Nb2W3Mo2 (R3m)

Nb2W3Mo2 was modelled from Ti2W3Mo2 (R3m; itself made from W by substitution) by replacing Ti by Nb.

PBE: plane-wave DFT (VASP), gave the structure
PET-OMat-S: machine-learned potential, relaxed for itself

Computing times, on virtual CPUs of a shared server
Method | k-points | One run
PBE (VASP) | 9×9×9 | 2.9 min on 4 CPUs
PET-OMat-S | n/a | under 1 s on 1 CPU
One run is the wall time to compute the 7-atom cell from scratch, at fixed geometry with those k-points, plus any analysis of its bands, orbitals and charges, which differs between methods.

The density of states is a broadened average over interpolated bands, and can be 20% or more from the value at the Fermi level itself.

The crystal is trigonal (R3m). Its primitive cell in JSON:
{"lattice_angstrom": [[-2.2681, -3.9284, 0.0], [2.2681, -3.9284, 0.0], [-2.2681, 1.3095, 6.4801]], "species": ["Nb", "Nb", "Mo", "Mo", "W", "W", "W"], "fractional": [[0.287, 0.4259, 0.1389], [0.5702, 0.8596, 0.2894], [0.0009, 0.9981, 0.9972], [0.4287, 0.1426, 0.7139], [0.1414, 0.7173, 0.5759], [0.7155, 0.5689, 0.8534], [0.8562, 0.2875, 0.4313]]}

Formation energy (eV/atom): PBE gives −0.078, PET-OMat-S gives −0.065
Volume per atom (Å³): PBE gives 16.50, PET-OMat-S gives 16.57
Bulk modulus (GPa): PET-OMat-S gives 248
Density of states at E_F (states/eV per atom): PBE gives 0.45

It has no band gap in PBE, and the states at the Fermi level are mainly W d, Mo d and Nb d.

At 0 K, PET-OMat-S finds no imaginary vibration in a supercell of 56 atoms.